Relaxed structures: In3GaTeSe3

In In3GaTeSe3, a fraction x of the In atoms was replaced by Al. Every composition used one cell of 8 atoms with 3 of these sites, and the atoms and the lattice relaxed.

In3GaTeSe3 (Cm), relaxed in PBE+D3(BJ):
{"group": "Cm", "cell": {"a": 16.782, "b": 4.058, "c": 7.001, "beta": 97.22}, "sites": [["Ga", "2a", 0.1672, 0.5, 0.5649], ["In", "2a", 0.0084, 0.5, 0.5106], ["In", "2a", 0.1637, 0, 0.04], ["In", "2a", 0.4973, 0.5, 0.9969], ["Se", "2a", 0.24, 0.5, 0.8957], ["Se", "2a", 0.4218, 0, 0.8075], ["Se", "2a", 0.4302, 0.5, 0.3205], ["Te", "2a", 0.2446, 0, 0.4216]]}
